Relaxed structures: Co2GeSi

Films of Co2GeSi with (001) faces were cut to different thicknesses. Each has the bulk's composition, and bare surfaces. The in-plane lattice was held at the bulk's, and all atoms relaxed.

Co2GeSi (P21), relaxed in LDA (GPAW):
{"group": "P2_1", "cell": {"a": 4.445, "b": 4.446, "c": 4.456, "beta": 90.52}, "sites": [["Co", "2a", 0.1381, 0.6427, 0.8863], ["Co", "2a", 0.3539, 0.3594, 0.3973], ["Ge", "2a", 0.3402, 0.1572, 0.9065], ["Si", "2a", 0.1563, 0.8408, 0.4122]]}

The (001) surface of Co2GeSi (P21), 4.5 Å film, relaxed in LDA (GPAW):
8
Lattice="4.4446 0 0 0 4.4463 0 0 0 16.6224" pbc="T T F"
Ge 1.311 1.618 6.492
Co 0.722 3.823 6.898
Si 3.565 0.627 7.681
Co 2.904 2.825 7.78
Co 1.581 0.602 8.842
Si 0.92 2.85 8.941
Co 3.762 1.599 9.724
Ge 3.174 3.841 10.13

The (001) surface of Co2GeSi (P21), 8.9 Å film, relaxed in LDA (GPAW):
16
Lattice="4.4446 0 0 0 4.4463 0 0 0 21.078" pbc="T T F"
Ge 1.404 1.639 6.42
Co 0.763 3.887 6.779
Si 3.683 0.666 7.791
Co 2.916 2.827 7.871
Si 0.74 2.889 8.72
Co 1.65 0.624 8.807
Co 3.861 1.543 10.006
Ge 2.992 3.71 10.107
Ge 1.533 1.487 10.971
Co 0.663 3.766 11.072
Co 2.875 2.847 12.271
Si 3.784 0.666 12.358
Co 1.609 0.604 13.207
Si 0.842 2.889 13.287
Co 3.762 1.664 14.299
Ge 3.12 3.862 14.658

The (001) surface of Co2GeSi (P21), 13.4 Å film, relaxed in LDA (GPAW):
24
Lattice="4.4446 0 0 0 4.4463 0 0 0 25.5336" pbc="T T F"
Ge 1.417 1.643 6.422
Co 0.753 3.896 6.774
Si 3.68 0.679 7.793
Co 2.91 2.841 7.868
Si 0.736 2.895 8.713
Co 1.642 0.623 8.805
Co 3.862 1.554 10.006
Ge 2.989 3.718 10.112
Ge 1.55 1.508 10.961
Co 0.661 3.794 11.044
Co 2.926 2.833 12.306
Si 3.806 0.692 12.375
Co 1.639 0.61 13.227
Si 0.758 2.915 13.159
Co 3.904 1.571 14.489
Ge 3.014 3.732 14.572
Ge 1.576 1.495 15.421
Co 0.703 3.778 15.527
Co 2.923 2.846 16.729
Si 3.829 0.672 16.82
Co 1.655 0.618 17.665
Si 0.885 2.902 17.741
Co 3.812 1.672 18.76
Ge 3.148 3.866 19.111

The (001) surface of Co2GeSi (P21), 17.8 Å film, relaxed in LDA (GPAW):
32
Lattice="4.4446 0 0 0 4.4463 0 0 0 29.9892" pbc="T T F"
Ge 1.419 1.647 6.42
Co 0.752 3.9 6.771
Si 3.682 0.685 7.792
Co 2.91 2.847 7.866
Si 0.736 2.899 8.711
Co 1.643 0.627 8.804
Co 3.865 1.56 10.005
Ge 2.99 3.723 10.111
Ge 1.552 1.513 10.959
Co 0.662 3.799 11.044
Co 2.927 2.836 12.307
Si 3.806 0.695 12.372
Co 1.639 0.612 13.224
Si 0.758 2.918 13.156
Co 3.907 1.575 14.489
Ge 3.009 3.734 14.577
Ge 1.596 1.51 15.412
Co 0.698 3.798 15.501
Si 3.847 0.695 16.833
Co 2.967 2.836 16.766
Si 0.799 2.918 17.617
Co 1.678 0.613 17.682
Co 3.943 1.575 18.945
Ge 3.053 3.736 19.03
Ge 1.615 1.5 19.878
Co 0.74 3.783 19.984
Co 2.962 2.85 21.185
Si 3.869 0.676 21.279
Co 1.695 0.624 22.123
Si 0.923 2.909 22.198
Co 3.853 1.677 23.219
Ge 3.186 3.87 23.569
